Relaxed structures from a DFT study of Ru on B's site in BP (F-43m)

They can include metastable forms and reference structures, such as a clean host or a free molecule. Learned potentials proposed many of the starting structures, and made any amorphous part.

A periodic cell (B26P27Ru, net moment 1 μB), relaxed in DD-RSH-CAM:
54
Lattice="-6.8043 0 6.8043 0 6.8043 6.8043 -6.8043 6.8043 0" pbc="T T T"
B -2.314 2.318 0.011
B -4.489 4.489 0.011
B -2.278 0.007 2.283
B -4.541 2.264 2.287
B -0.001 2.281 2.283
B -6.802 4.526 2.283
B -2.262 4.542 2.287
B -4.525 6.799 2.283
P -3.401 3.403 3.407
P -5.675 5.675 3.398
P -7.933 7.936 3.398
B -6.815 2.303 4.528
B -9.071 4.538 4.547
B -4.541 4.542 4.544
B -11.312 6.799 4.53
B -6.804 6.805 4.543
B -2.295 6.812 4.53
B -9.067 9.069 4.544
B -4.537 9.073 4.547
B -6.792 11.308 4.528
P -5.678 3.411 5.669
P -7.936 5.673 5.67
P -3.409 5.678 5.67
P -10.198 7.932 5.67
P -5.671 7.938 5.67
P -7.93 10.2 5.669
B -4.525 2.281 6.793
B -6.806 4.542 6.816
B -2.278 4.525 6.793
B -9.069 6.803 6.816
B -4.538 6.808 6.816
B -6.801 9.069 6.816
P -7.941 3.408 7.936
P -10.201 5.666 7.937
P -5.672 5.674 7.942
P -7.936 7.936 7.942
P -3.406 7.944 7.937
P -10.206 10.207 7.937
P -5.667 10.203 7.936
P -12.402 8.012 8.013
P -8.01 12.403 8.013
B -6.804 6.805 9.09
B -9.07 9.073 9.079
B -11.341 11.342 9.079
P -7.93 5.676 10.222
P -10.212 7.94 10.2
P -5.677 7.934 10.222
P -12.474 10.199 10.197
P -7.937 10.216 10.197
P -10.2 12.475 10.2
P -8.108 8.116 12.381
P -12.304 12.299 12.381
P -10.206 10.208 12.479
Ru -6.804 6.805 13.494

A periodic cell (B26P27Ru, charge -1), relaxed in DD-RSH-CAM:
54
Lattice="-6.8043 0 6.8043 0 6.8043 6.8043 -6.8043 6.8043 0" pbc="T T T"
B -2.345 2.35 0.038
B -4.473 4.472 0.025
B -4.543 2.255 2.306
B -6.812 4.548 2.264
B -2.253 4.545 2.306
B -9.058 6.792 2.268
B -4.548 6.812 2.264
P -3.399 3.401 3.42
P -5.672 5.673 3.391
P -7.929 7.931 3.393
B -6.827 2.323 4.53
B -11.304 6.771 4.55
B -6.8 6.802 4.546
B -2.311 6.827 4.533
B -6.766 11.296 4.546
B -9.066 4.537 4.55
B -4.542 4.544 4.553
B -9.06 9.06 4.551
B -4.534 9.068 4.551
P -5.675 3.407 5.675
P -7.933 5.672 5.675
P -3.403 5.676 5.675
P -10.197 7.927 5.676
P -5.669 7.934 5.675
P -7.925 10.196 5.675
B -6.804 4.539 6.825
B -9.065 6.799 6.825
B -4.534 6.807 6.825
B -11.337 9.071 6.804
B -6.798 9.065 6.825
B -9.068 11.336 6.804
P -10.2 5.663 7.949
P -12.463 7.941 7.939
P -10.203 10.204 7.928
P -5.662 10.201 7.949
P -7.938 12.46 7.941
P -7.94 3.406 7.951
P -5.668 5.671 7.954
P -7.933 7.934 7.954
P -3.402 7.943 7.952
B -6.8 6.803 9.107
B -13.593 9.06 9.071
B -9.072 9.075 9.083
B -11.333 11.333 9.082
P -10.226 7.932 10.187
P -12.473 10.184 10.191
P -7.929 10.233 10.184
P -10.188 12.474 10.195
P -7.921 5.678 10.251
P -5.679 7.926 10.252
P -8.2 8.215 12.361
P -12.285 12.273 12.446
P -10.211 10.214 12.484
Ru -6.852 6.848 13.301

A periodic cell (B26P27Ru, charge -3), relaxed in DD-RSH-CAM:
54
Lattice="-6.8043 0 6.8043 0 6.8043 6.8043 -6.8043 6.8043 0" pbc="T T T"
B -2.328 2.316 0.026
B -4.497 4.475 0.024
B -4.57 6.811 2.265
B -6.8 9.045 2.267
P -3.411 3.394 3.397
P -5.683 5.666 3.386
P -7.943 7.927 3.387
B -6.813 6.796 4.547
B -2.314 6.811 4.524
B -6.793 11.29 4.521
B -9.081 4.53 4.551
B -4.55 4.532 4.551
B -9.077 9.061 4.551
B -4.545 9.062 4.551
P -5.68 3.39 5.667
P -7.952 5.66 5.67
P -3.405 5.665 5.668
P -10.222 7.927 5.668
P -5.674 7.933 5.67
P -7.946 10.203 5.666
B -6.814 4.526 6.819
B -9.084 6.795 6.821
B -4.542 6.797 6.821
B -11.36 9.055 6.82
B -6.812 9.067 6.819
B -9.07 11.341 6.82
P -7.953 3.384 7.943
P -10.228 5.657 7.94
P -5.677 5.663 7.946
P -12.514 7.909 7.938
P -7.949 7.929 7.946
P -3.399 7.936 7.94
P -10.215 10.198 7.931
P -5.673 10.21 7.943
P -7.918 12.489 7.937
B -9.061 4.552 9.081
B -6.813 6.796 9.102
B -4.565 9.041 9.081
B -9.082 9.067 9.092
B -11.348 11.329 9.091
B -6.827 11.353 9.071
B -9.057 13.587 9.07
P -7.951 5.659 10.233
P -10.231 7.922 10.191
P -5.674 7.933 10.233
P -12.488 10.183 10.193
P -7.942 10.214 10.193
P -10.2 12.475 10.191
B -6.831 9.108 11.325
B -11.312 13.584 11.329
P -8.186 8.181 12.331
P -12.251 12.223 12.336
P -10.216 10.199 12.487
Ru -6.817 6.801 13.246

A periodic cell (B26P27Ru, charge -2, net moment 1 μB), relaxed in DD-RSH-CAM:
54
Lattice="-6.8043 0 6.8043 0 6.8043 6.8043 -6.8043 6.8043 0" pbc="T T T"
B -2.329 2.335 0.034
B -4.486 4.484 0.023
B -6.816 4.555 2.271
B -9.052 6.79 2.274
B -4.556 6.818 2.27
B -6.788 9.057 2.275
P -3.4 3.402 3.412
P -5.673 5.674 3.396
P -7.931 7.934 3.397
B -6.82 2.316 4.528
B -11.3 6.777 4.536
B -2.308 6.82 4.53
B -6.773 11.296 4.534
B -9.069 4.536 4.555
B -4.539 4.541 4.558
B -6.802 6.803 4.553
B -9.064 9.066 4.557
B -4.533 9.07 4.555
P -5.671 3.399 5.676
P -7.937 5.669 5.679
P -3.396 5.673 5.677
P -10.207 7.931 5.677
P -5.666 7.937 5.679
P -7.93 10.207 5.676
B -6.803 4.535 6.826
B -9.071 6.801 6.827
B -4.531 6.806 6.827
B -11.346 9.065 6.821
B -6.8 9.072 6.827
B -9.061 11.345 6.821
P -10.214 5.666 7.948
P -12.492 7.927 7.946
P -10.203 10.204 7.935
P -5.664 10.214 7.95
P -7.92 12.486 7.946
P -7.941 3.395 7.952
P -5.667 5.67 7.955
P -7.935 7.935 7.956
P -3.391 7.943 7.95
B -9.057 4.551 9.096
B -6.801 6.803 9.11
B -9.072 9.075 9.093
B -4.547 9.056 9.096
B -11.334 11.335 9.091
P -7.932 5.67 10.246
P -10.225 7.928 10.194
P -5.669 7.934 10.246
P -12.476 10.187 10.197
P -7.927 10.229 10.194
P -10.187 12.479 10.197
P -8.193 8.207 12.337
P -12.27 12.26 12.385
P -10.21 10.212 12.493
Ru -6.835 6.834 13.274

A periodic cell (B26P27Ru, charge +1), relaxed in HSE06:
54
Lattice="-6.8043 0 6.8043 0 6.8043 6.8043 -6.8043 6.8043 0" pbc="T T T"
Ru -6.804 6.804 0.069
B -2.295 0.02 2.293
B -0.013 2.296 2.294
B -6.79 4.506 2.294
B -2.266 4.535 2.268
B -4.508 6.782 2.293
P -3.401 3.401 3.394
P -5.674 5.671 3.403
P -7.933 7.935 3.403
B -4.52 0.016 4.521
B -6.794 2.282 4.521
B -9.07 4.536 4.54
B -4.538 4.535 4.535
B -0.009 4.52 4.521
B -6.804 6.803 4.538
B -2.282 6.786 4.521
B -9.069 9.071 4.535
B -4.538 9.07 4.54
P -5.675 3.409 5.665
P -7.936 5.671 5.665
P -3.412 5.672 5.665
P -10.195 7.934 5.665
P -5.671 7.936 5.665
P -7.932 10.197 5.665
B -4.513 2.289 6.779
B -6.804 4.538 6.805
B -2.289 4.513 6.778
B -9.069 6.802 6.805
B -4.538 6.804 6.805
B -6.803 9.068 6.805
P -7.938 3.407 7.925
P -10.198 5.666 7.925
P -5.672 5.672 7.93
P -7.935 7.934 7.93
P -3.409 7.94 7.925
P -10.206 10.205 7.946
P -5.669 10.199 7.925
P -12.337 8.072 8.068
P -8.075 12.338 8.068
B -4.542 4.541 9.074
B -6.804 6.803 9.07
B -9.065 9.065 9.074
B -4.537 9.072 9.072
P -7.934 5.67 10.194
P -10.198 7.94 10.208
P -5.673 7.936 10.195
P -12.473 10.214 10.208
P -7.939 10.196 10.207
P -10.214 12.471 10.208
P -8.04 8.037 12.366
P -12.372 12.373 12.366
P -10.206 10.205 12.468
B -9.096 9.096 13.602
B -11.316 11.315 13.602

A periodic cell (B26P27Ru, charge +1), relaxed in DD-RSH-CAM:
54
Lattice="-6.8043 0 6.8043 0 6.8043 6.8043 -6.8043 6.8043 0" pbc="T T T"
Ru -6.805 6.805 0.068
B -2.296 0.023 2.292
B -4.538 2.27 2.269
B -0.015 2.298 2.293
B -6.791 4.509 2.293
B -2.267 4.537 2.269
B -4.51 6.784 2.292
P -3.403 3.403 3.395
P -5.676 5.674 3.402
P -7.934 7.937 3.402
B -4.523 0.018 4.522
B -6.795 2.283 4.522
B -2.266 2.269 4.535
B -9.071 4.538 4.54
B -4.539 4.538 4.535
B -0.01 4.523 4.522
B -6.805 6.805 4.538
B -2.283 6.789 4.522
B -4.539 9.073 4.54
P -5.676 3.411 5.664
P -7.938 5.673 5.664
P -3.413 5.675 5.664
P -10.197 7.936 5.664
P -5.672 7.938 5.664
P -7.934 10.2 5.664
B -4.515 2.29 6.778
B -6.805 4.541 6.805
B -2.29 4.516 6.778
B -9.07 6.805 6.805
B -4.54 6.806 6.805
B -6.805 9.07 6.805
P -7.939 3.41 7.925
P -10.199 5.668 7.925
P -5.673 5.674 7.931
P -7.937 7.937 7.931
P -3.411 7.943 7.925
P -10.207 10.207 7.946
P -5.671 10.201 7.925
P -12.341 8.072 8.065
P -8.073 12.343 8.065
B -4.543 4.543 9.074
B -6.805 6.805 9.07
B -9.067 9.068 9.074
P -7.935 5.673 10.195
P -10.199 7.942 10.208
P -5.675 7.938 10.195
P -12.475 10.217 10.207
P -7.939 10.198 10.207
P -10.215 12.474 10.208
P -8.039 8.038 12.37
P -12.375 12.377 12.37
P -10.207 10.207 12.467
B -9.098 9.099 13.602
B -11.316 11.317 13.602

A periodic cell (B26P27Ru, atomic moments summing to 0.6 μB), relaxed in r2SCAN:
54
Lattice="-6.8043 0 6.8043 0 6.8043 6.8043 -6.8043 6.8043 0" pbc="T T T"
B -2.314 2.316 0.007
B -4.492 4.49 0.007
B -2.282 0.005 2.284
B -4.541 2.265 2.282
B -0.001 2.284 2.284
B -6.804 4.523 2.284
B -2.264 4.541 2.282
B -4.523 6.802 2.283
P -3.403 3.403 3.405
P -5.677 5.677 3.396
P -7.932 7.934 3.396
B -6.814 2.301 4.525
B -9.073 4.537 4.544
B -4.543 4.543 4.541
B -11.314 6.8 4.528
B -6.805 6.805 4.543
B -2.296 6.81 4.527
B -9.067 9.068 4.542
B -4.537 9.074 4.544
B -6.796 11.31 4.525
P -5.679 3.411 5.669
P -7.939 5.672 5.669
P -3.411 5.678 5.669
P -10.199 7.932 5.669
P -5.671 7.939 5.669
P -7.931 10.2 5.669
B -4.526 2.281 6.793
B -6.807 4.541 6.815
B -2.28 4.525 6.793
B -9.07 6.803 6.815
B -4.54 6.808 6.815
B -6.803 9.069 6.815
P -7.942 3.406 7.935
P -10.205 5.667 7.936
P -5.672 5.673 7.942
P -7.937 7.937 7.942
P -3.405 7.944 7.936
P -10.207 10.207 7.933
P -5.668 10.204 7.935
P -12.398 8.018 8.019
P -8.016 12.397 8.019
B -6.805 6.805 9.088
B -9.072 9.074 9.077
B -11.341 11.341 9.078
P -7.933 5.675 10.218
P -10.211 7.939 10.202
P -5.677 7.936 10.218
P -12.477 10.201 10.2
P -7.937 10.214 10.2
P -10.203 12.476 10.202
P -8.112 8.119 12.374
P -12.302 12.296 12.374
P -10.207 10.208 12.478
Ru -6.805 6.806 13.494
